Computed properties of FeNi2 (P-62m)

The starting structure is a calculated one from the Alexandria database (agm003267024).

PBEsol: plane-wave DFT (our DFT code), gave the structure
HSE06: hybrid DFT (our DFT code), at the PBEsol geometry
PET-OMat-S: machine-learned potential, relaxed for itself
HSE12: hybrid DFT (our DFT code), at the PBEsol geometry

Computing times, on virtual CPUs of a shared AMD EPYC server
Method | k-points | One run
PBEsol (our DFT code) | 5×5×13 | 65 s on 1 CPU
r2SCAN (VASP) | 5×5×13 | not given
MS-PBEl (VASP) | 5×5×13 | not given
HSE06 (our DFT code) | 5×5×12 | 1.9 min on 12 CPUs
HSE12 (our DFT code) | 5×5×12 | 3.6 min on 12 CPUs
PET-OMat-S | n/a | under 1 s on 1 CPU
PBEsol+DMFT (w2dynamics) | 14×6×6 | not given
One run is the wall time to compute the 9-atom cell from scratch, at fixed geometry with those k-points, plus any analysis of its bands, orbitals and charges, which differs between methods. DMFT's k-points and times are for primitive cells, which can have fewer atoms, and one run covers its bands and all the iterations of its loop.

HSE06 tends to make a metal's bands too wide and its moments too large, so a GGA is often nearer to measurement. HSE12 tends to make a metal's bands too wide and its moments too large, so a GGA is often nearer to measurement. HSE12 is a refit of the screened hybrid HSE06, with more exact exchange. The density of states is a broadened average over interpolated bands, and can be 20% or more from the value at the Fermi level itself. Bulk FeNi2 was computed with parallel spins. At its relaxed geometry under PBEsol, one antiparallel start ends about 70 meV per magnetic atom higher, and no other order was tried.

{"space_group": "P-62m (No. 189)", "abc_angstrom": [6.77, 6.77, 2.436], "angles": [90, 90, 120], "sites": [["Fe", "1a", 0, 0, 0], ["Fe", "2d", 0.3333, 0.6667, 0.5], ["Ni", "3f", 0, 0.3566, 0], ["Ni", "3g", 0, 0.6922, 0.5]]}

Property | Method and value
Formation energy (eV/atom) | PBEsol gives −0.002, PET-OMat-S gives −0.022
Spin moment per atom (μB) | PBEsol gives 1.28, HSE06 gives 1.49, HSE12 gives 1.60
Volume per atom (Å³) | PBEsol gives 10.74, PET-OMat-S gives 11.16
Bulk modulus (GPa) | PBEsol gives 217, PET-OMat-S gives 189
Density of states at E_F (states/eV per atom) | PBEsol gives 0.94, HSE06 gives 0.32, HSE12 gives 0.28
Shear modulus (GPa) | PBEsol gives 80, PET-OMat-S gives 72
Debye temperature from elasticity (K) | PBEsol gives 453, PET-OMat-S gives 432

It has no band gap in PBEsol, and the states at the Fermi level are mainly Ni d and Fe d. It has none in HSE06 or HSE12 either. Dynamical mean-field theory (PBEsol+DMFT in w2dynamics; U = 6.6 eV and J = 0.82 eV on Fe d; U = 8.5 eV and J = 0.93 eV on Ni d) describes the paramagnet at 600 K. Such results depend on U and J. The paramagnet is a bad metal, in which d electrons of Fe scatter too strongly to form quasiparticles, so it has no mass enhancement. It has unscreened d moments of up to 2.3 μB.

At 0 K, PBEsol finds no imaginary vibration at the zone centre.